Crystal record: Ba2Sr2HfSnO8 (Amm2)

Ba2Sr2HfSnO8 was built from Sr2SnO4 (I4/mmm) by replacing 50% of the Sr by Ca in an ordered pattern, then replacing Ca by Ba, then replacing 50% of the Sn by Hf in an ordered pattern.

How was it computed?
Structure relaxed by HSE06 in the program VASP. Relaxed separately: r2SCAN (VASP) and the machine-learned potential MACE-MPA-0+D3(BJ).

Computing times, on virtual CPUs of a shared Intel Xeon server
Method | k-points | One run
HSE06 (VASP) | 3×3×3 | 19 min on 16 CPUs
r2SCAN (VASP) | 4×5×5 | 3.4 min on 4 CPUs
mBJ (VASP) | 4×5×5 | 9.4 min on 2 CPUs
v2-sregTM (VASP) | 4×5×5 | 6.9 min on 2 CPUs
DD-RSH-CAM (VASP) | 3×3×3 | 17 min on 16 CPUs
HSE06+BSE (VASP) | 4×4×4 | 30 min on 16 CPUs
MACE-MPA-0+D3(BJ) | n/a | under 1 s on 1 CPU
One run is the wall time to compute the 14-atom cell from scratch, at fixed geometry with those k-points, plus any analysis of its bands, orbitals and charges, which differs between methods. One run of DD-RSH-CAM (VASP) leaves out the run for its permittivity. Semilocal runs correct the energies, forces and stresses of HSE06 (VASP) for a coarse k-mesh, and a single run's time leaves them out. The time of a method with +BSE in its name includes its semilocal bands and screening, but not the run whose gap it borrows.

The HSE06 k-mesh is coarse, which can put its gap about 0.05 eV off.

Where are the atoms?
The crystal is orthorhombic (Amm2). Its primitive cell in extended XYZ format, in Å:
14
Lattice="-4.103 4.103 0 -4.1011 -4.1011 0 -2.0506 -2.0506 6.5228" pbc="T T T"
O -6.15 0.003 6.52
O -6.155 -4.102 6.52
O -4.1 -2.047 6.52
O -8.205 -2.052 6.52
O -4.101 -4.101 2.136
O -4.102 0.001 2.033
O -6.153 -2.05 4.406
O -2.051 -2.051 4.483
Sr -4.101 -4.101 4.631
Sr -6.153 -2.05 1.897
Ba -4.102 0.001 4.569
Ba -2.051 -2.051 1.95
Hf -4.101 -4.101 0.022
Sn -6.153 -2.05 6.497

What does the calculation predict?
Property | HSE06 | r2SCAN | MACE-MPA-0+D3(BJ)
Band gap (eV) | 5.46 | 4.41 | n/a
Formation energy (eV/atom) | −2.884 | −3.081 | −3.018
Volume per atom (Å³) | 15.68 | 15.77 | 15.92
Harmonic-mean electron mass (m_e) | n/a | 0.561 | n/a

In HSE06 the gap is direct in this ordered cell; the valence edge is mainly O p. PBEsol in the program VASP disagrees on the harmonic-mean electron mass, giving 0.368 m_e. Excitons were added by the Bethe-Salpeter equation (HSE06+BSE, in VASP), on PBEsol bands moved rigidly to the gap of HSE06. The equation's k-mesh and limited bands can put its refractive index 5% off, or 10% near the absorption edge. HSE06's gap is often 1 to 3 eV too narrow in a wide-gap crystal, and about 1 eV in a thin film, which puts the excitons too low by as much, and an index up to 15% too high. In HSE06+BSE, the mean refractive index at 589 nm is 2.08.

What is known of its stability?
At 0 K, PBEsol in the program VASP finds it unstable, with imaginary vibration at the zone centre (down to 85i cm⁻¹).